Relaxed structures: Sc2H3P3O9

One point defect at a time was put into Sc2H3P3O9: H vacancy; O vacancy (2-fold site); Sc vacancy. The perfect cell has 34 atoms. Its lattice was held, and the atoms relaxed.

A neutral H vacancy in Sc2H3P3O9 (P63/m), 34-atom cell, spin-polarized, relaxed in PBE:
33
Lattice="0 0 -7.8015 -4.2717 -7.3987 0 -4.2717 7.3987 0" pbc="T T T"
Sc -4.263 2.462 -7.452
O -3.625 -4.092 -7.144
O -6.01 -2.21 -7.135
O -3.184 -1.097 -7.134
P -3.093 -4.738 -5.851
P -6.834 -2.354 -5.851
H -7.775 -1.306 -5.851
P -2.897 -0.31 -5.851
H -1.519 -0.014 -5.851
O -3.642 1.056 -5.851
O -5.798 2.622 -5.851
O -3.371 3.715 -5.851
O -3.625 -4.092 -4.558
O -6.01 -2.21 -4.567
O -3.184 -1.097 -4.568
Sc -4.263 2.462 -4.25
Sc -4.282 -2.456 -3.544
O -5.356 1.093 -3.235
O -2.533 2.205 -3.234
O -4.921 4.088 -3.234
H -5.029 -6.075 -1.95
O -5.188 -3.702 -1.95
O -2.744 -2.633 -1.95
O -4.898 -1.055 -1.95
H -7.02 0.016 -1.95
P -5.643 0.312 -1.95
P -1.712 2.36 -1.95
P -5.461 4.726 -1.95
H -5.027 6.067 -1.95
O -5.356 1.093 -0.666
O -2.533 2.205 -0.667
O -4.921 4.088 -0.666
Sc -4.282 -2.456 -0.356

A neutral O vacancy (2-fold site) in Sc2H3P3O9 (P63/m), 34-atom cell, relaxed in PBE:
33
Lattice="0 0 -7.8015 -4.2717 -7.3987 0 -4.2717 7.3987 0" pbc="T T T"
Sc -4.355 2.454 -7.487
O -6.029 -2.149 -7.177
O -3.157 -1.091 -7.157
O -3.712 -4.088 -7.1
P -6.799 -2.332 -5.865
P -2.907 -0.272 -5.887
H -1.536 0.056 -5.877
O -3.677 1.083 -5.934
O -5.816 2.693 -5.918
O -3.429 3.792 -5.924
P -3.102 -4.718 -5.846
H -7.69 -1.243 -5.764
H -7.768 1.329 -5.833
O -5.925 -2.3 -4.61
O -3.181 -1.045 -4.594
O -3.564 -4.102 -4.526
Sc -4.272 2.538 -4.268
Sc -4.186 -2.453 -3.534
O -2.479 2.201 -3.352
O -5.344 1.071 -3.329
O -4.852 3.97 -3.054
H -7.003 -0.038 -2.057
O -5.207 -3.668 -1.994
O -4.838 -1.024 -1.973
P -5.637 0.309 -2.038
P -1.768 2.423 -2.015
O -2.728 -2.717 -1.854
H -0.867 1.353 -1.847
P -5.423 4.417 -1.644
H -4.936 5.775 -1.569
O -5.421 1.138 -0.757
O -2.715 2.392 -0.802
Sc -4.271 -2.452 -0.373

A neutral Sc vacancy in Sc2H3P3O9 (P63/m), 34-atom cell, spin-polarized, relaxed in PBE:
{"group": "P3", "cell": {"a": 8.543, "c": 7.801}, "sites": [["H", "3d", 0.0513, 0.8546, 0.6852], ["H", "3d", 0.1949, 0.0153, 0.2519], ["O", "3d", 0.14, 0.6405, 0.7547], ["O", "3d", 0.1501, 0.4494, 0.0945], ["O", "3d", 0.1823, 0.4349, 0.4189], ["O", "3d", 0.3629, 0.2321, 0.903], ["O", "3d", 0.4454, 0.2875, 0.599], ["O", "3d", 0.5061, 0.1075, 0.2947], ["P", "3d", 0.0517, 0.367, 0.2639], ["P", "3d", 0.3267, 0.305, 0.7366], ["Sc", "1b", "1/3", "2/3", 0.5488], ["Sc", "1b", "1/3", "2/3", 0.9653], ["Sc", "1c", "2/3", "1/3", 0.4337]]}
